Tetragonal CsRbAg2Br6 from first principles

This crystal was derived from RbAgBr3 (I4/m) by replacing 50% of the Rb by Cs in an ordered pattern.

How was it computed?
We optimised the atoms and lattice with plane-wave r2SCAN in VASP, keeping the symmetry. For comparison we relaxed it with PBEsol (GPAW) and the machine-learned potential PET-OMat-S.

Computing times, on virtual CPUs of a shared Intel Xeon server
Method | k-points | One run
r2SCAN (VASP) | 6×6×6 | not given
r2SCAN (GPAW) | 6×6×6 | 3.7 min on 8 CPUs
PBEsol (GPAW) | 6×6×6 | 2.3 min on 4 CPUs
r2SCAN+D3(BJ) (VASP) | 6×6×6 | not given
HSE06 (VASP) | 3×3×3 | not given
PET-OMat-S | n/a | under 1 s on 1 CPU
One run is the wall time to compute the 10-atom cell from scratch, at fixed geometry with those k-points, plus any analysis of its bands, orbitals and charges, which differs between methods.

The formation energy's elemental references include the Br2 molecule. The density of states is a broadened average over interpolated bands, and can be 20% or more from the value at the Fermi level itself.

Where are the atoms?
The crystal is tetragonal (I-4m2). Its primitive cell in JSON:
{"lattice_angstrom": [[-3.8051, 5.517, -3.8051], [3.8051, 5.517, 3.8051], [3.8051, -5.517, -3.8051]], "species": ["Br", "Br", "Br", "Br", "Br", "Br", "Cs", "Rb", "Ag", "Ag"], "fractional": [[0.233, 0.233, 0.0], [0.767, 0.767, 0.0], [0.2588, 0.2588, 0.5175], [0.7412, 0.7412, 0.4825], [0.2588, 0.7412, 0.0], [0.7412, 0.2588, 0.0], [0.75, 0.25, 0.5], [0.25, 0.75, 0.5], [0.0, 0.0, 0.0], [0.5, 0.5, 0.0]]}

What does the calculation predict?
Property | Method and value
Formation energy (eV/atom) | r2SCAN gives −1.188, PBEsol gives −1.056, PET-OMat-S gives −1.040
Volume per atom (Å³) | r2SCAN gives 31.95, PBEsol gives 30.44, PET-OMat-S gives 34.16
Density of states within 0.4 eV of E_F (states/eV per atom) | r2SCAN gives 0.23, PBEsol gives 0.24

It has no band gap in r2SCAN, and the states at the Fermi level are mainly Br p and Ag d.

What is known of its stability?
At 0 K, PET-OMat-S finds a vibration that is very soft or unstable.